Relaxed structures: CaMgC2O6

In CaMgC2O6, every Mg atom was replaced by Zn or Cd. Each began in the structure of CaMgC2O6, and the atoms and the lattice relaxed within its symmetry.

CaCdC2O6 (R-3), held on the lattice of CaMgC2O6, relaxed in PBE (GPAW):
{"group": "R-3", "cell": {"a": 4.859, "c": 16.232}, "sites": [["C", "6c", 0, 0, 0.2478], ["Ca", "3a", 0, 0, 0], ["Cd", "3b", 0, 0, 0.5], ["O", "18f", 0.0006, 0.7356, 0.7515]]}
